Relaxed structures: MnNi2Pd2Cu3

In MnNi2Pd2Cu3, every Mn atom was replaced by Ti, Fe, Co or Re. Each began in the structure of MnNi2Pd2Cu3, and the atoms and the lattice relaxed within its symmetry.

MnNi2Pd2Cu3 (P4mm), spin-polarized, relaxed in PBEsol (VASP):
{"group": "P4mm", "cell": {"a": 3.768, "c": 6.817}, "sites": [["Cu", "1a", 0, 0, 0.4812], ["Cu", "1b", 0.5, 0.5, 0.0177], ["Cu", "1b", 0.5, 0.5, 0.482], ["Mn", "1a", 0, 0, 0.0207], ["Ni", "2c", 0, 0.5, 0.2501], ["Pd", "2c", 0, 0.5, 0.7491]]}

TiNi2Pd2Cu3 (P4mm), held on the lattice of MnNi2Pd2Cu3, relaxed in PBEsol (VASP):
{"group": "P4mm", "cell": {"a": 3.768, "c": 6.817}, "sites": [["Cu", "1a", 0, 0, 0.4813], ["Cu", "1b", 0.5, 0.5, 0.0174], ["Cu", "1b", 0.5, 0.5, 0.4832], ["Ni", "2c", 0, 0.5, 0.2509], ["Pd", "2c", 0, 0.5, 0.7488], ["Ti", "1a", 0, 0, 0.0187]]}
